Relaxed structures: Pt2Si

Films of Pt2Si with (101) faces were cut to different thicknesses. Each has the bulk's composition, and bare surfaces. The in-plane lattice was held at the bulk's, and all atoms relaxed.

The (101) surface of Pt2Si (I4/mmm), 6.6 Å film, relaxed in PBEsol (VASP):
6
Lattice="3.93 0 0 -1.965 3.5625 0 0 0 17.9173" pbc="T T F"
Pt 1.965 3.216 6.743
Si 0 2.012 7.262
Pt 1.965 0.852 8.186
Pt 0 2.088 9.731
Si 1.965 0.928 10.655
Pt 1.965 3.287 11.174

The (101) surface of Pt2Si (I4/mmm), 13.1 Å film, relaxed in PBEsol (VASP):
12
Lattice="3.93 0 0 -1.965 3.5625 0 0 0 24.4736" pbc="T T F"
Pt 1.965 3.004 6.771
Si 0 1.797 7.262
Pt 1.965 0.638 8.194
Pt 0 1.861 9.782
Si 1.965 0.668 10.6
Pt 1.965 3.034 11.424
Pt 1.965 0.679 13.049
Si 1.965 3.045 13.873
Pt 0 1.851 14.691
Pt 1.965 3.075 16.28
Si 0 1.916 17.212
Pt 1.965 0.709 17.703

The (101) surface of Pt2Si (I4/mmm), 16.4 Å film, relaxed in PBEsol (VASP):
15
Lattice="3.93 0 0 -1.965 3.5625 0 0 0 27.7518" pbc="T T F"
Pt 1.965 3.135 6.756
Si 0 1.926 7.26
Pt 1.965 0.766 8.187
Pt 0 1.967 9.77
Si 1.965 0.752 10.609
Pt 1.965 3.093 11.412
Pt 1.965 0.621 13.056
Si 1.965 2.94 13.876
Pt 0 1.697 14.696
Pt 1.965 2.787 16.34
Si 0 1.565 17.142
Pt 1.965 0.351 17.982
Pt 0 1.552 19.565
Si 1.965 0.391 20.492
Pt 1.965 2.745 20.996
